Relaxed structures: Zr3Mo2N5

Hydrostatic pressure was applied to Zr3Mo2N5. The atoms and the lattice relaxed at each pressure.

Zr3Mo2N5 (R-3m), at 2 GPa, relaxed in PBEsol (VASP):
{"group": "R-3m", "cell": {"a": 3.161, "c": 37.784}, "sites": [["Mo", "6c", 0, 0, 0.1011], ["N", "3a", 0, 0, 0], ["N", "6c", 0, 0, 0.2001], ["N", "6c", 0, 0, 0.4026], ["Zr", "3b", 0, 0, 0.5], ["Zr", "6c", 0, 0, 0.2983]]}

Zr3Mo2N5 (R-3m), at 4 GPa, relaxed in PBEsol (VASP):
{"group": "R-3m", "cell": {"a": 3.154, "c": 37.705}, "sites": [["Mo", "6c", 0, 0, 0.1011], ["N", "3a", 0, 0, 0], ["N", "6c", 0, 0, 0.2002], ["N", "6c", 0, 0, 0.4026], ["Zr", "3b", 0, 0, 0.5], ["Zr", "6c", 0, 0, 0.2983]]}

Zr3Mo2N5 (R-3m), at 6 GPa, relaxed in PBEsol (VASP):
{"group": "R-3m", "cell": {"a": 3.147, "c": 37.629}, "sites": [["Mo", "6c", 0, 0, 0.1011], ["N", "3a", 0, 0, 0], ["N", "6c", 0, 0, 0.2002], ["N", "6c", 0, 0, 0.4026], ["Zr", "3b", 0, 0, 0.5], ["Zr", "6c", 0, 0, 0.2983]]}
